YInN2 (P4/nmm)

This crystal was built from ScInN2 (P4/nmm; itself made from ScN by substitution) by replacing Sc by Y.

The geometry is from PBE (VASP, 520 eV cutoff) under symmetry constraints. Single-point runs followed with the hybrid HSE03 (VASP) and r2SCAN (VASP). Values from the machine-learned potential PET-OMAD-S follow a separate relaxation.

Computing times, on virtual CPUs of a shared server
Method | k-points | One run
PBE (VASP) | 8×8×3 | 1.7 min on 1 CPU
r2SCAN (VASP) | 8×8×3 | 2.9 min on 2 CPUs
HSE03 (VASP) | 4×4×2 | 4.6 min on 8 CPUs
PET-OMAD-S | n/a | under 1 s on 1 CPU
One run is the wall time to compute the 8-atom cell from scratch, at fixed geometry with those k-points, plus any analysis of its bands, orbitals and charges, which differs between methods.

The HSE03 k-mesh misses a band edge, which was reached by a step of 0.16 eV along the PBE bands. In PBE, the valence edge lies off the points of symmetry and was only roughly located, which at times puts the hole mass 10% or more off.

Property | Method and value
Band gap (eV) | PBE gives 0.74, HSE03 gives 1.50, r2SCAN gives 1.14
Formation energy (eV/atom) | PBE gives −0.722, PET-OMAD-S gives −0.870
Volume per atom (Å³) | PBE gives 13.96, PET-OMAD-S gives 13.48
Bulk modulus (GPa) | PBE gives 154, PET-OMAD-S gives 160
Harmonic-mean electron mass (m_e) | PBE gives 0.286, r2SCAN gives 0.321
Harmonic-mean hole mass (m_e) | PBE gives 0.73, r2SCAN gives 0.72
Shear modulus (GPa) | PBE gives 99, PET-OMAD-S gives 103
Debye temperature from elasticity (K) | PBE gives 518, PET-OMAD-S gives 526
Highest TO phonon at Γ (cm⁻¹) | PBE gives 579, PET-OMAD-S gives 590

In PBE the gap is indirect; the valence edge is mainly N p; the conduction edge is mainly Y d.

At 0 K, PBE finds no imaginary vibration at the zone centre.

The crystal is tetragonal (P4/nmm). Its primitive cell in POSCAR format:
YInN2
1.0
3.4425 0 0
0 3.4425 0
0 0 9.4212
N Y In
4 2 2
Direct
0.5 0 0.117
0 0.5 0.3748
0.5 0 0.6252
0 0.5 0.883
0.5 0 0.3668
0 0.5 0.6332
0.5 0 0.8785
0 0.5 0.1215

Y has 6 N at 2.35 to 2.44 Å; In has 6 N at 2.25 to 2.43 Å.